Relaxed structures: Hg3S2Te

Films of Hg3S2Te with (11-20) faces were cut to different thicknesses. Each has the bulk's composition, and bare surfaces. Indices refer to the conventional cell of the ordered crystal (P3m1). The in-plane lattice was held at the bulk's, and all atoms relaxed.

The (11-20) surface of Hg3S2Te (P3m1), 4.3 Å film, relaxed in LDA (Quantum ESPRESSO):
12
Lattice="10.5167 0 0 0 7.3663 0 0 0 15.1314" pbc="T T F"
Te 8.001 3.809 6.023
S 4.472 6.381 6.426
S 1.067 1.379 6.471
Hg 10.47 3.498 7.157
Hg 6.79 5.972 7.203
Hg 3.379 1.059 7.265
Hg 6.79 2.289 7.928
Hg 3.379 4.742 7.866
Hg 10.47 7.182 7.974
S 4.472 2.698 8.705
S 1.067 5.063 8.66
Te 8.001 0.126 9.109

The (11-20) surface of Hg3S2Te (P3m1), 6.4 Å film, relaxed in LDA (Quantum ESPRESSO):
18
Lattice="10.5167 0 0 0 7.3663 0 0 0 17.2627" pbc="T T F"
Te 7.912 3.586 6.1
S 1.028 1.345 6.49
S 4.277 6.191 6.457
Hg 6.668 5.88 6.844
Hg 3.391 1.023 7.046
Hg 10.48 3.518 7.009
Te 8.011 0.11 8.631
Hg 0.291 0.197 8.631
S 4.485 2.646 8.631
Hg 7.072 2.753 8.631
Hg 3.609 5.049 8.631
S 1.038 5.09 8.631
Hg 3.391 1.023 10.217
Hg 10.48 3.518 10.254
Hg 6.668 5.88 10.419
S 1.028 1.345 10.773
S 4.277 6.191 10.806
Te 7.912 3.586 11.162

The (11-20) surface of Hg3S2Te (P3m1), 8.5 Å film, relaxed in LDA (Quantum ESPRESSO):
24
Lattice="10.5167 0 0 0 7.3663 0 0 0 19.3941" pbc="T T F"
Te 8.025 3.724 5.94
S 1.055 1.366 6.537
S 4.322 6.274 6.474
Hg 6.699 5.871 6.987
Hg 10.46 3.503 7.184
Hg 3.371 1.017 7.309
Hg 6.87 2.548 8.128
Hg 3.491 4.861 8.316
Hg 0.14 7.329 8.344
Te 7.937 0.083 8.837
S 4.448 2.61 8.832
S 1.024 5.012 8.809
S 1.024 1.329 10.585
Te 7.937 3.766 10.557
S 4.448 6.294 10.562
Hg 3.491 1.178 11.079
Hg 0.14 3.646 11.05
Hg 6.87 6.231 11.267
Hg 3.371 4.7 12.085
Hg 10.46 7.186 12.21
Hg 6.699 2.187 12.407
S 4.322 2.591 12.92
S 1.055 5.049 12.857
Te 8.025 0.041 13.454
